Crystal record: Nb3TiN4 (P-6m2)

Nb3TiN4 was built from Nb3VN4 (P-6m2; itself made from NbN by substitution) by replacing V by Ti.

Structure relaxed by PBE in the program Quantum ESPRESSO. Relaxed separately: the machine-learned potential PET-OMat-S.

Computing times, on virtual CPUs of a shared server
Method | k-points | One run
PBE (Quantum ESPRESSO) | 14×14×3 | 2.4 min on 4 CPUs
r2SCAN (VASP) | 14×14×3 | not given
PET-OMat-S | n/a | under 1 s on 1 CPU
One run is the wall time to compute the 8-atom cell from scratch, at fixed geometry with those k-points, plus any analysis of its bands, orbitals and charges, which differs between methods.

The density of states is a broadened average over interpolated bands, and can be 20% or more from the value at the Fermi level itself.

{"space_group": "P-6m2 (No. 187)", "abc_angstrom": [2.948, 2.948, 11.332], "angles": [90, 90, 120], "sites": [["N", "2h", 0.3333, 0.6667, 0.3786], ["N", "2h", 0.3333, 0.6667, 0.1267], ["Ti", "1f", 0.6667, 0.3333, 0.5], ["Nb", "2i", 0.6667, 0.3333, 0.2547], ["Nb", "1e", 0.6667, 0.3333, 0]]}

At 0 K, PET-OMat-S finds no imaginary vibration in a supercell of 32 atoms.

Property | PBE | PET-OMat-S
Formation energy (eV/atom) | −1.233 | −1.247
Volume per atom (Å³) | 10.66 | 10.81
Bulk modulus (GPa) | n/a | 298
Density of states at E_F (states/eV per atom) | 0.35 | n/a

It has no band gap in PBE, and the states at the Fermi level are mainly Ti d and Nb d.